Tetragonal TiMn2P2 from first principles

TiMn2P2 was modelled from ZrMn2P2 (I4/mmm) by replacing Zr by Ti.

Method
Quantum ESPRESSO relaxed the cell in PBEsol, with GBRV 1.5 ultrasoft PBEsol pseudopotentials, cutoffs of 50 Ry for the orbitals and 400 Ry for the density, and Gaussian smearing of 0.1 eV. A copy was also relaxed with the machine-learned potential SevenNet-l3i5, r2SCAN (VASP) and optPBE-vdW (VASP).

Computing times, on virtual CPUs of a shared Intel Xeon server
Method | k-points | One run
PBEsol (Quantum ESPRESSO) | 10×10×10 | 1.9 min on 4 CPUs
optPBE-vdW (VASP) | 10×10×10 | not given
r2SCAN (VASP) | 10×10×10 | not given
RPA@r2SCAN (VASP) | n/a | not given
SevenNet-l3i5 | n/a | under 1 s on 1 CPU
PBEsol+DMFT (w2dynamics) | 14×14×14 | not given
One run is the wall time to compute the 5-atom cell from scratch, at fixed geometry with those k-points, plus any analysis of its bands, orbitals and charges, which differs between methods. The RPA's time for a cell covers about twenty starts of its program, on the primitive cell and several k-meshes, which count as one run. DMFT's k-points and times are for primitive cells, which can have fewer atoms, and one run covers its bands and all the iterations of its loop.

The properties listed below are for a state with no moment on Mn. The formation energy's elemental references include antiferromagnetic fcc Mn and orthorhombic P. optPBE-vdW is a nonlocal van der Waals functional whose exchange was fitted to molecular dimers. The density of states is a broadened average over interpolated bands, and can be 20% or more from the value at the Fermi level itself.

Structure
The crystal is tetragonal (I4/mmm). Its primitive cell in POSCAR format:
TiMn2P2
1.0
0 -3.7394 0
-3.7394 0 0
1.8697 -1.8697 -4.3944
P Mn Ti
2 2 1
Direct
0.3745 0.6255 0.251
0.6255 0.3745 0.749
0.75 0.75 0.5
0.25 0.25 0.5
0 0 0

Properties
Method | Formation energy (eV/atom) | Volume per atom (Å³) | Bulk modulus (GPa) | Density of states at E_F (states/eV per atom)
PBEsol | −0.787 | 12.29 | n/a | 0.98
SevenNet-l3i5 | −0.828 | 12.83 | 241 | n/a
r2SCAN | −0.560 | 12.44 | n/a | 0.75
optPBE-vdW | −0.642 | 12.83 | n/a | 0.94

It has no band gap in PBEsol, and the states at the Fermi level are mainly Mn d and Ti d. The hybrid HSE06 in the program VASP has no result, as it failed a test of convergence. Dynamical mean-field theory (PBEsol+DMFT in w2dynamics; U = 6 eV and J = 0.76 eV on Mn d; U = 3.7 eV and J = 0.57 eV on Ti d; a static U of 2 eV on P p) describes the paramagnet at 600 K. Such results depend on U and J, and some true Mott insulators stay metals. The paramagnet is a Fermi liquid. It has a mass enhancement of 1.4 and no large unscreened d moment.

Stability
At 0 K, SevenNet-l3i5 finds it unstable, with imaginary vibration in a supercell of 40 atoms (down to 60i cm⁻¹). The RPA's numerical error is about 5 meV per atom in a crystal with a clear gap and 15 in one without, or at times three times that, so it doesn't resolve smaller differences. Its formation energies count from magnetic elements whose own energies can be 0.1 to 0.2 eV per atom off. In RPA@r2SCAN (VASP), at the PBEsol geometry and so with some strain energy, this crystal's formation energy from the elements is −0.617 eV/atom.